Computed properties of GeHfO4 (F-43m)

This crystal was derived from GeSiO4 (F-43m; itself made from SiO2 by substitution) by replacing Si by Hf.

We optimised the atoms and lattice with plane-wave PBEsol in GPAW, keeping the symmetry. We then ran the hybrid HSE06 (our DFT code) and r2SCAN (VASP) on the result. For comparison we relaxed it with the machine-learned potential MACE-MPA-0.

Computing times, on virtual CPUs of a shared Intel Xeon (Granite Rapids) server
Method | k-points | One run
PBEsol (GPAW) | 6×6×6 | 62 s on 2 CPUs
r2SCAN (VASP) | 6×6×6 | not given
HSE06 (our DFT code) | 3×3×3 | not given
MACE-MPA-0 | n/a | under 1 s on 1 CPU
One run is the wall time to compute the 6-atom cell from scratch, at fixed geometry with those k-points, plus any analysis of its bands, orbitals and charges, which differs between methods.

Property | Method and value
Band gap (eV) | PBEsol gives 4.55, HSE06 gives 6.09, r2SCAN gives 5.12
Formation energy (eV/atom) | PBEsol gives −2.395, MACE-MPA-0 gives −2.614
Volume per atom (Å³) | PBEsol gives 25.71, MACE-MPA-0 gives 25.56
Bulk modulus (GPa) | PBEsol gives 102, MACE-MPA-0 gives 93
Harmonic-mean electron mass (m_e) | PBEsol gives 0.761, r2SCAN gives 0.711
Shear modulus (GPa) | PBEsol gives 18, MACE-MPA-0 gives 17
Debye temperature from elasticity (K) | PBEsol gives 263, MACE-MPA-0 gives 256
Highest TO phonon at Γ (cm⁻¹) | PBEsol gives 1033, MACE-MPA-0 gives 914

In PBEsol the gap is direct; the valence edge is mainly O p.

A sample of this composition has been made, with a cell that fits I41/a (quoted by Shwetha et al., 2014).

At 0 K, PBEsol finds it unstable, with imaginary vibration at the zone centre (down to 30i cm⁻¹).

The crystal is cubic (F-43m). Its primitive cell in POSCAR format:
GeHfO4
1.0
0 4.2568 4.2568
4.2568 0 4.2568
4.2568 4.2568 0
O Hf Ge
4 1 1
Direct
0.3689 0.3689 0.3689
0.8932 0.3689 0.3689
0.3689 0.8932 0.3689
0.3689 0.3689 0.8932
0.5 0.5 0.5
0.25 0.25 0.25

Hf has 4 O at 1.93 Å; Ge has 4 O at 1.75 Å.